AuAgI2 (R3m)

This crystal was derived from AuCuI2 (R3m; itself made from CuI by substitution) by replacing Cu by Ag.

Structure relaxed by PBEsol in the program GPAW. Also run on that structure: the hybrid HSE06 (VASP). Relaxed separately: the machine-learned potential PET-OMat-S.

Computing times, on virtual CPUs of a shared server
Method | k-points | One run
PBEsol (GPAW) | 8×8×8 | 3.1 min on 2 CPUs
HSE06 (VASP) | 4×4×4 | not given
PET-OMat-S | n/a | under 1 s on 1 CPU
One run is the wall time to compute the 4-atom cell from scratch, at fixed geometry with those k-points, plus any analysis of its bands, orbitals and charges, which differs between methods.

Spin-orbit coupling is left out of the properties listed below, though the crystal holds I. The formation energy's elemental references include the I2 molecule.

data_AuAgI2
_symmetry_space_group_name_H-M 'R3m'
_symmetry_Int_Tables_number 160
_cell_length_a 4.566
_cell_length_b 4.566
_cell_length_c 22.2
_cell_angle_alpha 90
_cell_angle_beta 90
_cell_angle_gamma 120
loop_
_atom_site_label
_atom_site_fract_x
_atom_site_fract_y
_atom_site_fract_z
Ag1 0 0 0.1247
I1 0 0 0.9984
I2 0 0 0.5002
Au1 0 0 0.6267

Ag has 4 I at 2.80 Å; Au has 4 I at 2.77 to 2.81 Å.

Band gap (eV): PBEsol gives 0.17, HSE06 gives 1.31
Formation energy (eV/atom): PBEsol gives −0.190, PET-OMat-S gives −0.211
Volume per atom (Å³): PBEsol gives 33.40, PET-OMat-S gives 35.49
Bulk modulus (GPa): PBEsol gives 39, PET-OMat-S gives 31
Shear modulus (GPa): PBEsol gives 7, PET-OMat-S gives 6
Debye temperature from elasticity (K): PBEsol gives 103, PET-OMat-S gives 100
Highest TO phonon at Γ (cm⁻¹): PBEsol gives 125, PET-OMat-S gives 110

The PBEsol gap is so narrow that the bands may be crossed or inverted.

At 0 K, PBEsol finds no imaginary vibration at the zone centre.